Computed properties of Ti5Cr (P-62m)

Ti5Cr was modelled from Ti5V (P-62m) by replacing V by Cr.

Method
VASP relaxed the cell in r2SCAN, with PBE PAW potentials (Ti_sv, Cr), a 500 eV cutoff, Gaussian smearing of 0.1 eV. That geometry also served for TM (VASP). A copy was also relaxed with PBEsol (Quantum ESPRESSO) and the machine-learned potential SevenNet-0.

Computing times, on virtual CPUs of a shared Intel Xeon server
Method | k-points | One run
r2SCAN (VASP) | 9×9×8 | not given
r2SCAN (GPAW) | 9×9×8 | 4.6 min on 8 CPUs
PBEsol (Quantum ESPRESSO) | 9×9×8 | not given
TM (VASP) | 9×9×8 | not given
SevenNet-0 | n/a | under 1 s on 1 CPU
PBEsol+DMFT (w2dynamics) | 8×8×8 | not given
One run is the wall time to compute the 6-atom cell from scratch, at fixed geometry with those k-points, plus any analysis of its bands, orbitals and charges, which differs between methods. DMFT's k-points and times are for primitive cells, which can have fewer atoms, and one run covers its bands and all the iterations of its loop.

A machine-learned potential finds that this structure, once disturbed, distorts and gains at least 58 meV per atom. r2SCAN tends to overstate a metal's moments. TM is Tao and Mo's meta-GGA, which comes from an expansion of the density matrix. The density of states is a broadened average over interpolated bands, and can be 20% or more from the value at the Fermi level itself. The spins were started parallel, and another order may lie lower.

Structure
data_Ti5Cr
_symmetry_space_group_name_H-M 'P-62m'
_symmetry_Int_Tables_number 189
_cell_length_a 5.034
_cell_length_b 5.034
_cell_length_c 4.636
_cell_angle_alpha 90
_cell_angle_beta 90
_cell_angle_gamma 120
loop_
_atom_site_label
_atom_site_fract_x
_atom_site_fract_y
_atom_site_fract_z
Ti1 0.3333 0.6667 0
Ti2 0 0.3266 0.5
Cr1 0 0 0

Properties
Property | r2SCAN | PBEsol | SevenNet-0 | TM
Formation energy (eV/atom) | 0.113 | 0.143 | 0.006 | n/a
Spin moment per atom (μB) | 0.34 | 0.29 | n/a | 0.37
Volume per atom (Å³) | 16.95 | 15.83 | 16.34 | n/a
Bulk modulus (GPa) | n/a | n/a | 125 | n/a
Density of states within 0.4 eV of E_F (states/eV per atom) | 1.22 | 1.42 | n/a | 1.42

It has no band gap in r2SCAN, and the states at the Fermi level are mainly Ti d. Dynamical mean-field theory (PBEsol+DMFT in w2dynamics; U = 4.5 eV and J = 0.7 eV on Cr d; U = 3.7 eV and J = 0.57 eV on Ti d) describes the paramagnet at 600 K. Such results depend on U and J. The paramagnet is a bad metal, in which d electrons of Cr scatter too strongly to form quasiparticles, so it has no mass enhancement. It has unscreened d moments of up to 2.6 μB.

Stability
At 0 K, SevenNet-0 finds it unstable, with imaginary vibration at the zone centre (down to 61i cm⁻¹). In r2SCAN it is unstable against its elements.